Relaxed structures: MnFeNi6

Biaxial strain was applied to MnFeNi6 in the (110) plane. Positive strain is tensile. The atoms and the rest of the lattice relaxed, so that the only stress is the imposed one.

MnFeNi6 (P4/mmm), -0.75% biaxial strain in the (110) plane, spin-polarized, relaxed in PBEsol (VASP):
{"group": "Cmmm", "cell": {"a": 4.907, "b": 4.969, "c": 13.924}, "sites": [["Fe", "4k", 0, 0, 0.3752], ["Mn", "4k", 0, 0, 0.1252], ["Ni", "4e", 0.25, 0.25, 0], ["Ni", "4f", 0.25, 0.25, 0.5], ["Ni", "4l", 0, 0.5, 0.1263], ["Ni", "4l", 0, 0.5, 0.3763], ["Ni", "8m", 0.25, 0.25, 0.2529]]}

MnFeNi6 (P4/mmm), -1.5% biaxial strain in the (110) plane, spin-polarized, relaxed in PBEsol (VASP):
{"group": "Cmmm", "cell": {"a": 4.87, "b": 4.997, "c": 13.818}, "sites": [["Fe", "4k", 0, 0, 0.3752], ["Mn", "4k", 0, 0, 0.1252], ["Ni", "4e", 0.25, 0.25, 0], ["Ni", "4f", 0.25, 0.25, 0.5], ["Ni", "4l", 0, 0.5, 0.1263], ["Ni", "4l", 0, 0.5, 0.3762], ["Ni", "8m", 0.25, 0.25, 0.2527]]}

MnFeNi6 (P4/mmm), -2.25% biaxial strain in the (110) plane, spin-polarized, relaxed in PBEsol (VASP):
{"group": "Cmmm", "cell": {"a": 4.833, "b": 5.027, "c": 13.713}, "sites": [["Fe", "4k", 0, 0, 0.3752], ["Mn", "4k", 0, 0, 0.1251], ["Ni", "4e", 0.25, 0.25, 0], ["Ni", "4f", 0.25, 0.25, 0.5], ["Ni", "4l", 0, 0.5, 0.1262], ["Ni", "4l", 0, 0.5, 0.3761], ["Ni", "8m", 0.25, 0.25, 0.2526]]}

MnFeNi6 (P4/mmm), -2.25% biaxial strain in the (110) plane, other dimensions held, spin-polarized, relaxed in PBEsol (VASP):
{"group": "Cmmm", "cell": {"a": 4.833, "b": 4.945, "c": 13.713}, "sites": [["Fe", "4k", 0, 0, 0.3752], ["Mn", "4k", 0, 0, 0.125], ["Ni", "4e", 0.25, 0.25, 0], ["Ni", "4f", 0.25, 0.25, 0.5], ["Ni", "4l", 0, 0.5, 0.1261], ["Ni", "4l", 0, 0.5, 0.376], ["Ni", "8m", 0.25, 0.25, 0.2524]]}
